Relaxed structures: Zr2PtGa3

One point defect at a time was put into Zr2PtGa3: Zr vacancy; Pt vacancy; B interstitial. The perfect cell has 36 atoms. Its lattice was held, and the atoms relaxed.

Zr2PtGa3 (P63/mmc), relaxed in r2SCAN:
{"group": "P6_3/mmc", "cell": {"a": 5.288, "c": 8.366}, "sites": [["Ga", "6h", 0.1717, 0.3434, 0.25], ["Pt", "2a", 0, 0, 0], ["Zr", "4f", "1/3", "2/3", 0.5694]]}

Zr2PtGa3 (P63/mmc), relaxed in PBEsol:
{"group": "P6_3/mmc", "cell": {"a": 5.26, "c": 8.292}, "sites": [["Ga", "6h", 0.1719, 0.3439, 0.75], ["Pt", "2a", 0, 0, 0], ["Zr", "4f", "1/3", "2/3", 0.0689]]}

A neutral Zr vacancy in Zr2PtGa3 (P63/mmc), 36-atom cell, relaxed in r2SCAN:
{"group": "R3", "cell": {"a": 9.159, "c": 25.098}, "sites": [["Ga", "9b", 0.0022, 0.8406, 0.2502], ["Ga", "9b", 0.0059, 0.4987, 0.4172], ["Ga", "9b", 0.1622, 0.3334, 0.4173], ["Ga", "9b", 0.1632, 0.1597, 0.5832], ["Ga", "9b", 0.1643, 0.3381, 0.0826], ["Ga", "9b", 0.1647, 0.1644, 0.9157], ["Pt", "9b", 0.0006, 0.6623, 0.8334], ["Pt", "9b", 0.0058, 0.6694, 0.3329], ["Zr", "3a", 0, 0, 0.1354], ["Zr", "3a", 0, 0, 0.3569], ["Zr", "3a", 0, 0, 0.4776], ["Zr", "3a", 0, 0, 0.6903], ["Zr", "3a", 0, 0, 0.8113], ["Zr", "9b", 0.0014, 0.3192, 0.9792], ["Zr", "9b", 0.0038, 0.3351, 0.8568]]}

A neutral Zr vacancy in Zr2PtGa3 (P63/mmc), 36-atom cell, relaxed in PBEsol:
{"group": "R3", "cell": {"a": 9.11, "c": 24.875}, "sites": [["Ga", "9b", 0.0002, 0.4953, 0.5828], ["Ga", "9b", 0.0004, 0.8362, 0.7507], ["Ga", "9b", 0.0033, 0.8404, 0.0835], ["Ga", "9b", 0.0045, 0.4971, 0.9173], ["Ga", "9b", 0.1614, 0.1589, 0.4167], ["Ga", "9b", 0.1649, 0.339, 0.583], ["Pt", "9b", 0.0022, 0.6639, 0.667], ["Pt", "9b", 0.0043, 0.6701, 0.1668], ["Zr", "3a", 0, 0, 0.189], ["Zr", "3a", 0, 0, 0.3097], ["Zr", "3a", 0, 0, 0.5304], ["Zr", "3a", 0, 0, 0.8551], ["Zr", "3a", 0, 0, 0.9764], ["Zr", "9b", 0.0016, 0.3316, 0.4767], ["Zr", "9b", 0.0141, 0.3463, 0.3542]]}

A neutral Pt vacancy in Zr2PtGa3 (P63/mmc), 36-atom cell, relaxed in r2SCAN:
{"group": "R-3", "cell": {"a": 9.159, "c": 25.098}, "sites": [["Ga", "18f", 0.0003, 0.1721, 0.583], ["Ga", "18f", 0.0009, 0.1692, 0.9225], ["Ga", "18f", 0.0014, 0.8301, 0.7513], ["Pt", "3b", 0, 0, 0.5], ["Pt", "6c", 0, 0, 0.1636], ["Pt", "6c", 0, 0, 0.3329], ["Zr", "18f", 0.0002, 0.6639, 0.9767], ["Zr", "18f", 0.0011, 0.3283, 0.144]]}

A neutral Pt vacancy in Zr2PtGa3 (P63/mmc), 36-atom cell, relaxed in PBEsol:
{"group": "R-3", "cell": {"a": 9.11, "c": 24.875}, "sites": [["Ga", "18f", 0.0009, 0.832, 0.9231], ["Ga", "18f", 0.001, 0.828, 0.583], ["Ga", "18f", 0.002, 0.1719, 0.7515], ["Pt", "3b", 0, 0, 0.5], ["Pt", "6c", 0, 0, 0.1631], ["Pt", "6c", 0, 0, 0.3328], ["Zr", "18f", 0.0002, 0.3371, 0.9769], ["Zr", "18f", 0.001, 0.6727, 0.144]]}

A neutral B interstitial in Zr2PtGa3 (P63/mmc), 36-atom cell, relaxed in r2SCAN:
37
Lattice="0 9.1594 0 7.9323 -4.5797 0 -5.2882 0 -8.3659" pbc="T T T"
Pt 2.586 4.534 -8.343
Zr 2.645 -1.549 -7.797
Zr -0.031 3.047 -7.784
Zr -2.671 7.636 -7.812
Ga -2.661 2.927 -6.582
Ga -1.354 0.736 -6.363
Ga -3.962 0.746 -6.327
Ga 1.33 0.774 -6.274
Ga 3.88 0.786 -6.307
Ga 2.589 2.992 -6.262
Ga -1.291 5.361 -6.309
Ga 0.016 -1.594 -6.236
Ga 1.268 5.355 -6.239
Zr 2.814 -1.544 -4.751
Zr -2.661 7.722 -4.846
Zr -0.214 3.025 -4.747
B -2.667 3.155 -4.51
Pt -0.011 -0.013 -4.186
Pt 2.617 4.539 -4.179
Pt 5.27 0.542 -4.084
Zr 2.581 1.542 -3.627
Zr 0.013 6.123 -3.606
Zr 5.268 -3.355 -3.506
Ga 1.362 -0.783 -2.099
Ga 3.923 -0.789 -2.106
Ga -0.022 1.542 -2.061
Ga 6.59 3.733 -2.054
Ga -1.309 3.771 -2.129
Ga 1.234 3.786 -2.097
Ga 2.623 6.154 -2.12
Ga 3.928 3.741 -2.023
Ga 5.262 1.611 -1.859
Zr 2.6 1.512 -0.623
Zr -0.002 6.114 -0.573
Zr 5.271 -3.063 -0.527
Pt 5.323 -0.123 -0.009
Pt 2.601 4.668 -0.02

A neutral B interstitial in Zr2PtGa3 (P63/mmc), 36-atom cell, relaxed in PBEsol:
37
Lattice="0 9.1103 0 7.8898 -4.5552 0 -5.2598 0 -8.2916" pbc="T T T"
Pt 2.584 4.515 -8.27
Zr 2.631 -1.54 -7.729
Zr -0.031 3.035 -7.713
Zr -2.657 7.596 -7.745
Ga -2.645 2.916 -6.505
Ga -1.347 0.742 -6.302
Ga -3.938 0.753 -6.258
Ga 3.856 0.78 -6.251
Ga -1.282 5.331 -6.257
Ga 0.017 -1.588 -6.18
Ga 1.324 0.771 -6.227
Ga 2.575 2.975 -6.208
Ga 1.258 5.327 -6.192
Zr -2.647 7.693 -4.807
Zr 2.791 -1.535 -4.706
Zr -0.204 3.009 -4.702
B -2.651 3.137 -4.426
Pt -0.004 -0.009 -4.149
Pt 5.241 0.546 -4.056
Pt 2.593 4.518 -4.141
Zr 2.567 1.538 -3.597
Zr 0.013 6.093 -3.577
Zr 5.24 -3.363 -3.479
Ga 1.358 -0.783 -2.081
Ga 3.902 -0.787 -2.101
Ga -1.306 3.749 -2.126
Ga 1.223 3.763 -2.077
Ga 2.611 6.122 -2.102
Ga -0.025 1.536 -2.044
Ga 3.907 3.711 -2.01
Ga 6.557 3.704 -2.036
Ga 5.234 1.606 -1.837
Zr 2.586 1.503 -0.614
Zr -0.003 6.081 -0.565
Zr 5.243 -3.051 -0.526
Pt 5.291 -0.129 -0.016
Pt 2.584 4.638 -0.021
